Relaxed structures: ScRh3

Films of ScRh3 with (111) faces were cut to different thicknesses. Each has the bulk's composition, and bare surfaces. The in-plane lattice was held at the bulk's, and all atoms relaxed.

ScRh3 (Pm-3m), relaxed in r2SCAN:
{"group": "Pm-3m", "cell": {"a": 3.896}, "sites": [["Rh", "3c", 0, 0.5, 0.5], ["Sc", "1a", 0, 0, 0]]}

ScRh3 (Pm-3m), relaxed in r2SCAN+SOC:
{"group": "Pm-3m", "cell": {"a": 3.896}, "sites": [["Rh", "3c", 0, 0.5, 0.5], ["Sc", "1a", 0, 0, 0]]}

The (111) surface of ScRh3 (Pm-3m), 4.5 Å film, relaxed in r2SCAN:
8
Lattice="5.5093 0 0 -2.7547 4.7712 0 0 0 15.2398" pbc="T T F"
Sc 2.755 1.59 6.376
Rh 0 1.652 6.609
Rh -1.324 3.945 6.609
Rh 1.324 3.945 6.609
Rh 1.431 0.826 8.631
Rh 4.079 0.826 8.631
Rh 2.755 3.119 8.631
Sc 0 3.181 8.863

The (111) surface of ScRh3 (Pm-3m), 4.5 Å film, relaxed in PBEsol:
8
Lattice="5.4744 0 0 -2.7372 4.741 0 0 0 15.2398" pbc="T T F"
Sc 2.737 1.58 6.348
Rh 0 1.643 6.621
Rh -1.314 3.919 6.621
Rh 1.314 3.919 6.621
Rh 1.423 0.822 8.619
Rh 4.051 0.822 8.619
Rh 2.737 3.097 8.619
Sc 0 3.161 8.892

The (111) surface of ScRh3 (Pm-3m), 4.5 Å film, relaxed in r2SCAN+SOC:
8
Lattice="5.51 0 0 -2.755 4.7718 0 0 0 15.2398" pbc="T T F"
Sc 2.755 1.591 6.373
Rh 0 1.652 6.608
Rh -1.324 3.946 6.608
Rh 1.324 3.946 6.608
Rh 1.431 0.826 8.631
Rh 4.079 0.826 8.631
Rh 2.755 3.12 8.631
Sc 0 3.181 8.867

The (111) surface of ScRh3 (Pm-3m), 6.7 Å film, relaxed in r2SCAN:
12
Lattice="5.5093 0 0 -2.7547 4.7712 0 0 0 17.4796" pbc="T T F"
Sc 2.755 1.59 6.499
Rh 0 1.59 6.574
Rh -1.378 3.976 6.574
Rh 1.378 3.976 6.574
Rh 1.377 0.795 8.74
Rh 4.132 0.795 8.74
Sc 0 3.181 8.74
Rh 2.755 3.181 8.74
Rh 2.755 0.001 10.906
Rh 1.378 2.385 10.906
Rh 4.131 2.385 10.906
Sc 0 0 10.981

The (111) surface of ScRh3 (Pm-3m), 6.7 Å film, relaxed in PBEsol:
12
Lattice="5.4744 0 0 -2.7372 4.741 0 0 0 17.4796" pbc="T T F"
Sc 2.737 1.58 6.486
Rh 0 1.579 6.59
Rh -1.37 3.952 6.59
Rh 1.37 3.952 6.59
Rh 1.369 0.79 8.74
Rh 4.106 0.79 8.74
Sc 0 3.161 8.74
Rh 2.737 3.161 8.74
Rh 2.737 0.002 10.89
Rh 1.37 2.37 10.89
Rh 4.104 2.37 10.89
Sc 0 0 10.994

The (111) surface of ScRh3 (Pm-3m), 6.7 Å film, relaxed in r2SCAN+SOC:
12
Lattice="5.51 0 0 -2.755 4.7718 0 0 0 17.4796" pbc="T T F"
Sc 2.755 1.591 6.498
Rh 0 1.589 6.573
Rh -1.379 3.977 6.573
Rh 1.379 3.977 6.573
Rh 1.378 0.795 8.74
Rh 4.133 0.795 8.74
Sc 0 3.181 8.74
Rh 2.755 3.181 8.74
Rh 2.755 0.001 10.907
Rh 1.379 2.385 10.907
Rh 4.131 2.385 10.907
Sc 0 0 10.981

The (111) surface of ScRh3 (Pm-3m), 9.0 Å film, relaxed in r2SCAN:
16
Lattice="5.5093 0 0 -2.7547 4.7712 0 0 0 19.7194" pbc="T T F"
Rh 0 1.595 6.548
Rh -1.373 3.974 6.548
Rh 1.373 3.974 6.548
Sc 2.755 1.59 6.55
Sc 0 3.181 8.718
Rh 1.379 0.796 8.757
Rh 4.131 0.796 8.757
Rh 2.755 3.179 8.757
Sc 0 0 11.001
Rh 2.755 0.001 10.962
Rh 1.379 2.385 10.962
Rh 4.131 2.385 10.962
Rh 0 1.585 13.171
Sc 2.755 1.59 13.169
Rh -1.382 3.978 13.171
Rh 1.382 3.978 13.171

The (111) surface of ScRh3 (Pm-3m), 9.0 Å film, relaxed in PBEsol:
16
Lattice="5.4744 0 0 -2.7372 4.741 0 0 0 19.7194" pbc="T T F"
Sc 2.737 1.58 6.537
Rh 0 1.584 6.575
Rh -1.365 3.949 6.575
Rh 1.365 3.949 6.575
Sc 0 3.161 8.738
Rh 1.374 0.793 8.76
Rh 4.101 0.793 8.76
Rh 2.737 3.155 8.76
Sc 0 0 10.981
Rh 2.737 0.006 10.959
Rh 1.374 2.367 10.959
Rh 4.101 2.367 10.959
Rh 0 1.577 13.144
Rh -1.372 3.953 13.144
Rh 1.372 3.953 13.144
Sc 2.737 1.58 13.183

The (111) surface of ScRh3 (Pm-3m), 9.0 Å film, relaxed in r2SCAN+SOC:
16
Lattice="5.51 0 0 -2.755 4.7718 0 0 0 19.7194" pbc="T T F"
Rh 0 1.595 6.547
Sc 2.755 1.591 6.549
Rh -1.374 3.974 6.547
Rh 1.374 3.974 6.547
Sc 0 3.181 8.718
Rh 1.379 0.796 8.757
Rh 4.132 0.796 8.757
Rh 2.755 3.18 8.757
Sc 0 0 11.001
Rh 2.755 0.001 10.962
Rh 1.379 2.385 10.962
Rh 4.132 2.385 10.962
Rh 0 1.586 13.172
Sc 2.755 1.591 13.17
Rh -1.381 3.979 13.172
Rh 1.381 3.979 13.172
